Relaxed structures: SrWO4

In SrWO4, one O atom in 16 was replaced by N or P. All runs used one cell of 24 atoms, in which the atoms and the lattice relaxed.

N substituting for O in SrWO4 (I41/a), 1 in 16, spin-polarized, relaxed in r2SCAN:
24
Lattice="2.7328 -2.7012 5.9817 2.7163 -2.7509 -5.9966 5.4356 5.4384 0.0299" pbc="T T T"
O 4.182 -1.973 -3.994
O 6.725 1.936 -3.958
Sr 2.737 -0.007 -2.971
W 5.466 2.709 -2.96
O 4.693 -4.041 -2.054
O 6.192 -1.463 -1.987
O 4.662 1.433 -2.006
O 6.25 3.951 -1.94
O 3.509 -1.472 -0.974
O 7.34 1.392 -0.989
W 8.159 -2.736 0.002
Sr 5.442 -0.008 0.014
W 8.07 2.716 -0.018
N 3.957 -3.484 1.005
O 6.88 -1.959 0.981
O 3.994 1.967 1.006
O 6.805 3.493 0.988
O 4.052 -0.72 2.03
O 6.96 0.805 2.003
W 2.741 0.014 2.993
Sr 5.444 2.726 3.013
O 4.692 -1.272 5.015
O 6.217 1.28 5.003
Sr 2.731 -2.699 5.974

N substituting for O in SrWO4 (I41/a), 1 in 16, spin-polarized, relaxed in PBE:
24
Lattice="2.7616 -2.7273 6.0811 2.7414 -2.7742 -6.0932 5.4925 5.491 0.0306" pbc="T T T"
O 4.216 -2.013 -4.044
O 6.8 1.986 -4.016
Sr 2.762 -0.011 -3.025
Sr 8.243 -0.014 -3.031
W 5.516 2.744 -3.014
O 4.76 -4.086 -2.091
O 4.738 1.441 -2.053
O 6.238 -1.469 -2.032
O 6.289 4.004 -1.986
O 3.529 -1.48 -0.977
O 7.444 1.391 -0.974
Sr 5.502 -5.494 -0.017
W 8.242 -2.757 0
Sr 5.496 -0.008 0.013
W 8.162 2.74 -0.004
N 4.002 -3.5 1.024
O 6.939 -1.996 0.984
O 4.041 2.01 1.009
O 6.869 3.509 0.998
O 4.097 -0.713 2.068
O 7.005 0.793 2.055
W 2.77 0.01 3.044
O 4.765 -1.293 5.105
O 6.261 1.304 5.093

P substituting for O in SrWO4 (I41/a), 1 in 16, spin-polarized, relaxed in r2SCAN:
24
Lattice="2.9037 -2.7248 6.1821 2.6983 -2.822 -6.1315 5.4977 5.4398 0.1384" pbc="T T T"
W 5.449 -0.108 -6.001
O 4.299 -2.119 -4.063
O 6.76 1.844 -3.948
Sr 2.903 0.13 -2.864
W 5.554 2.651 -2.909
O 4.835 -4.18 -2.149
O 6.21 -1.515 -1.943
O 4.795 1.39 -1.901
O 6.384 3.858 -1.852
O 3.467 -1.37 -0.994
O 7.43 1.311 -1.017
W 7.992 2.763 -0.118
Sr 5.532 5.357 0.025
Sr 5.563 -0.101 0.12
O 6.691 3.362 0.949
O 4.052 1.961 1.092
P 4.071 -3.459 1.152
O 7.08 -2.037 1.158
O 4.277 -0.64 2.226
O 7.115 0.654 2.343
W 2.873 0.018 3.114
Sr 5.579 2.664 3.173
O 4.887 -1.266 5.292
O 6.391 1.257 5.291

P substituting for O in SrWO4 (I41/a), 1 in 16, spin-polarized, relaxed in PBE:
24
Lattice="2.9537 -2.7386 6.2826 2.7225 -2.8446 -6.2244 5.5688 5.4737 0.1545" pbc="T T T"
W 5.502 -0.114 -6.093
O 4.359 -2.147 -4.101
O 6.849 1.899 -3.995
W 5.611 2.692 -2.956
Sr 2.955 0.123 -2.902
O 4.907 -4.217 -2.177
O 6.287 -1.535 -1.984
O 4.884 1.384 -1.956
O 6.42 3.896 -1.87
O 3.491 -1.394 -1.005
O 7.553 1.298 -0.96
W 8.111 2.766 -0.065
Sr 5.595 5.39 0.029
Sr 5.626 -0.116 0.115
O 6.794 3.395 0.986
O 4.104 2.001 1.101
P 4.135 -3.482 1.204
O 7.16 -2.065 1.168
O 4.328 -0.655 2.246
O 7.188 0.665 2.409
W 2.924 0.008 3.162
Sr 5.653 2.701 3.236
O 4.985 -1.289 5.388
O 6.459 1.277 5.388
